Relaxed structures: CF4

Hydrostatic pressure was applied to CF4. The atoms and the lattice relaxed at each pressure.

CF4 (Cmc21), relaxed in rev-vdW-DF2 (VASP):
{"group": "Cmc2_1", "cell": {"a": 7.316, "b": 7.704, "c": 4.547}, "sites": [["C", "4a", 0, 0.2176, 0.0006], ["F", "4a", 0, 0.2211, 0.7056], ["F", "4a", 0, 0.3804, 0.1051], ["F", "8b", 0.1499, 0.1337, 0.096]]}

CF4 (Cmc21), relaxed in PBEsol+D3 (SIESTA):
{"group": "Cmc2_1", "cell": {"a": 7.168, "b": 7.583, "c": 4.372}, "sites": [["C", "4a", 0, 0.216, 0.0005], ["F", "4a", 0, 0.2189, 0.6935], ["F", "4a", 0, 0.3823, 0.1078], ["F", "8b", 0.1533, 0.1312, 0.1007]]}

CF4 (Cmc21), at 1 GPa, relaxed in HSE06+D3 (VASP):
{"group": "Cmc2_1", "cell": {"a": 7.215, "b": 7.612, "c": 4.501}, "sites": [["C", "4a", 0, 0.218, 0.0007], ["F", "4a", 0, 0.2207, 0.7066], ["F", "4a", 0, 0.3807, 0.1036], ["F", "8b", 0.1499, 0.1344, 0.0961]]}

CF4 (Cmc21), at 1 GPa, relaxed in rev-vdW-DF2 (VASP):
{"group": "Cmc2_1", "cell": {"a": 7.094, "b": 7.509, "c": 4.427}, "sites": [["C", "4a", 0, 0.2166, 0.0007], ["F", "4a", 0, 0.2194, 0.6979], ["F", "4a", 0, 0.3837, 0.1068], ["F", "8b", 0.1545, 0.1307, 0.0989]]}

CF4 (Cmc21), at 1 GPa, relaxed in r2SCAN+D3(BJ) (VASP):
{"group": "Cmc2_1", "cell": {"a": 7.015, "b": 7.465, "c": 4.34}, "sites": [["C", "4a", 0, 0.2163, 0.0007], ["F", "4a", 0, 0.2166, 0.694], ["F", "4a", 0, 0.384, 0.1042], ["F", "8b", 0.1551, 0.1313, 0.1021]]}

CF4 (Cmc21), at 1 GPa, relaxed in PBEsol+D3 (SIESTA):
{"group": "Cmc2_1", "cell": {"a": 6.963, "b": 7.401, "c": 4.292}, "sites": [["C", "4a", 0, 0.2142, 0.0005], ["F", "4a", 0, 0.2168, 0.6882], ["F", "4a", 0, 0.3844, 0.1094], ["F", "8b", 0.1577, 0.1274, 0.1026]]}

CF4 (Cmc21), at 2 GPa, relaxed in HSE06+D3 (VASP):
{"group": "Cmc2_1", "cell": {"a": 7.038, "b": 7.446, "c": 4.404}, "sites": [["C", "4a", 0, 0.2176, 0.0007], ["F", "4a", 0, 0.2195, 0.7005], ["F", "4a", 0, 0.384, 0.1047], ["F", "8b", 0.1535, 0.1325, 0.0987]]}

CF4 (Cmc21), at 2 GPa, relaxed in rev-vdW-DF2 (VASP):
{"group": "Cmc2_1", "cell": {"a": 6.958, "b": 7.393, "c": 4.349}, "sites": [["C", "4a", 0, 0.2158, 0.0007], ["F", "4a", 0, 0.2181, 0.6928], ["F", "4a", 0, 0.3855, 0.1078], ["F", "8b", 0.1574, 0.1288, 0.101]]}

CF4 (Cmc21), at 2 GPa, relaxed in r2SCAN+D3(BJ) (VASP):
{"group": "Cmc2_1", "cell": {"a": 6.888, "b": 7.355, "c": 4.277}, "sites": [["C", "4a", 0, 0.2155, 0.0007], ["F", "4a", 0, 0.2156, 0.6897], ["F", "4a", 0, 0.3857, 0.1053], ["F", "8b", 0.1579, 0.1294, 0.1037]]}

CF4 (Cmc21), at 2 GPa, relaxed in PBEsol+D3 (SIESTA):
{"group": "Cmc2_1", "cell": {"a": 6.841, "b": 7.334, "c": 4.237}, "sites": [["C", "4a", 0, 0.2132, 0.0005], ["F", "4a", 0, 0.2131, 0.6845], ["F", "4a", 0, 0.3859, 0.1061], ["F", "8b", 0.1604, 0.1267, 0.106]]}

CF4 (Cmc21), at 3 GPa, relaxed in HSE06+D3 (VASP):
{"group": "Cmc2_1", "cell": {"a": 6.918, "b": 7.342, "c": 4.344}, "sites": [["C", "4a", 0, 0.2164, 0.0007], ["F", "4a", 0, 0.22, 0.6967], ["F", "4a", 0, 0.3846, 0.1086], ["F", "8b", 0.1561, 0.1296, 0.0986]]}

CF4 (Cmc21), at 3 GPa, relaxed in rev-vdW-DF2 (VASP):
{"group": "Cmc2_1", "cell": {"a": 6.853, "b": 7.311, "c": 4.291}, "sites": [["C", "4a", 0, 0.215, 0.0007], ["F", "4a", 0, 0.2169, 0.6889], ["F", "4a", 0, 0.3867, 0.1086], ["F", "8b", 0.1597, 0.1271, 0.1025]]}

CF4 (Cmc21), at 3 GPa, relaxed in r2SCAN+D3(BJ) (VASP):
{"group": "Cmc2_1", "cell": {"a": 6.792, "b": 7.274, "c": 4.229}, "sites": [["C", "4a", 0, 0.2149, 0.0008], ["F", "4a", 0, 0.2149, 0.6864], ["F", "4a", 0, 0.3869, 0.1064], ["F", "8b", 0.1601, 0.1279, 0.1048]]}

CF4 (Cmc21), at 3 GPa, relaxed in PBEsol+D3 (SIESTA):
{"group": "Cmc2_1", "cell": {"a": 6.761, "b": 7.242, "c": 4.19}, "sites": [["C", "4a", 0, 0.2133, 0.0005], ["F", "4a", 0, 0.2132, 0.6813], ["F", "4a", 0, 0.3879, 0.1075], ["F", "8b", 0.1622, 0.1257, 0.107]]}
